Trigonal Sc2InTe from first principles

This crystal was derived from Sc2InSe (R3m) by replacing Se by Te.

Our DFT code relaxed the cell in PBEsol, with our DFT code's soft PAW datasets, plane waves to 420 eV, Gaussian smearing of 0.1 eV. A copy was also relaxed with the hybrid HSE06 (our DFT code).

Computing times, on virtual CPUs of a shared AMD EPYC server
Method | k-points | One run
PBEsol (our DFT code) | 12×12×12 | 63 s on 1 CPU
r2SCAN (our DFT code) | 12×12×12 | 1.8 min on 1 CPU
mBEEF (VASP) | 12×12×12 | not given
HSE06 (our DFT code) | 10×10×10 | 54 s on 8 CPUs
One run is the wall time to compute the 4-atom cell from scratch, at fixed geometry with those k-points, plus any analysis of its bands, orbitals and charges, which differs between methods.

A machine-learned potential finds that this structure, once disturbed, distorts and gains at least 5 meV per atom. The plasma energy is the unscreened one, from the bands' slopes on the Fermi surface, which was sampled on a fine grid of its own, and not on the k-mesh. It is not the plasmon's energy, which is shifted by transitions between bands. Among metals that have been measured, Drude fits to optical data mostly come within 10% of such values for simple and noble metals. They are up to about 40% lower for transition metals and their compounds, and lower still for strongly correlated ones. The mean over directions is a root mean square. The product ρλ of resistivity and mean free path follows from the Fermi surface alone, which was sampled on a fine grid of its own, and not on the k-mesh. It assumes one mean free path λ for all electrons, and gives neither ρ nor λ by itself. The smaller it is, the less resistivity a thin film's or wire's surfaces add. As a guide to real films it is rough: among metals that have been measured, fits to resistivity against thickness match it for some, and are larger for most, at times tenfold. The mean over directions is a harmonic one, and can be far from the value in any one direction: here the values in the basal plane and along c differ by a factor of up to 1.6. HSE06 tends to make a metal's bands too wide and its moments too large, so a GGA is often nearer to measurement.

The crystal is trigonal (R3m). Its primitive cell in POSCAR format:
Sc2InTe
1.0
1.8808 3.2577 0
-1.8808 3.2577 0
0 -2.1718 7.9969
Sc Te In
2 1 1
Direct
0.9921 0.9921 0.9764
0.8135 0.8135 0.4405
0.4018 0.4018 0.2055
0.5701 0.5701 0.7103

At 0 K, PBEsol finds no imaginary vibration at the zone centre, though the machine-learned potential MACE-MPA-0 finds a vibration that is very soft or unstable.

Property | Method and value
Formation energy (eV/atom) | PBEsol gives −0.670, HSE06 gives −0.734
Volume per atom (Å³) | PBEsol gives 24.50, HSE06 gives 25.27
Drude plasma energy (mean over directions), in eV | PBEsol gives 2.77
Resistivity times mean free path, ρλ (mean over directions), in 10⁻¹⁶ Ω m² | PBEsol gives 20.5

It has no band gap in PBEsol, and the states at the Fermi level are mainly Sc d. It has none in HSE06 either.